Computed properties of Zr4TiIn3 (I4/mmm)

The starting structure is a calculated one from the Alexandria database (agm005981472).

Method
r2SCAN: meta-GGA DFT (our DFT code), gave the structure
HSE06: hybrid DFT (our DFT code), at the r2SCAN geometry
PBEsol: plane-wave DFT (our DFT code), relaxed for itself
PET-OMAD-S: machine-learned potential, relaxed for itself

Computing times, on virtual CPUs of a shared AMD EPYC server
Method | k-points | One run
r2SCAN (our DFT code) | 9×9×9 | 79 s on 1 CPU
r2SCAN (VASP) | 9×9×9 | not given
PBEsol (our DFT code) | 9×9×9 | 52 s on 1 CPU
r2SCAN+SOC (our DFT code) | 9×9×9 | 2.2 min on 2 CPUs
HSE06 (our DFT code) | 9×9×9 | 36 s on 16 CPUs
HSE03 (our DFT code) | 9×9×9 | 39 s on 16 CPUs
PET-OMAD-S | n/a | under 1 s on 1 CPU
One run is the wall time to compute the 8-atom cell from scratch, at fixed geometry with those k-points, plus any analysis of its bands, orbitals and charges, which differs between methods.

HSE06 tends to make a metal's bands too wide and its moments too large, so a GGA is often nearer to measurement. The density of states is a broadened average over interpolated bands, and can be 20% or more from the value at the Fermi level itself.

Properties
Property | r2SCAN | HSE06 | PBEsol | PET-OMAD-S
Formation energy (eV/atom) | −0.334 | n/a | −0.308 | −0.314
Volume per atom (Å³) | 21.51 | n/a | 20.78 | 20.75
Bulk modulus (GPa) | n/a | n/a | 105 | 96
Density of states at E_F (states/eV per atom) | 0.93 | 0.74 | 0.94 | n/a
Shear modulus (GPa) | n/a | n/a | 49 | 45
Debye temperature from elasticity (K) | n/a | n/a | 307 | 293
Highest phonon at Γ (cm⁻¹) | n/a | n/a | 211 | 214

It has no band gap in r2SCAN, and the states at the Fermi level are mainly Zr d and Ti d. It has none in HSE06 or HSE03 either.

Stability
At 0 K, PBEsol finds no imaginary vibration at the zone centre.

Structure
The crystal is tetragonal (I4/mmm). Its primitive cell in extended XYZ format, in Å:
8
Lattice="0 -4.3753 0 -4.3753 0 0 2.1876 -2.1876 -8.9904" pbc="T T T"
Ti 0 0 0
Zr -2.188 -4.375 -6.808
Zr 0 -2.188 -2.182
Zr 0 -2.188 -6.808
Zr -2.188 -4.375 -2.182
In -2.188 -2.188 0
In -2.188 -2.188 -4.5
In 0 -4.375 -4.491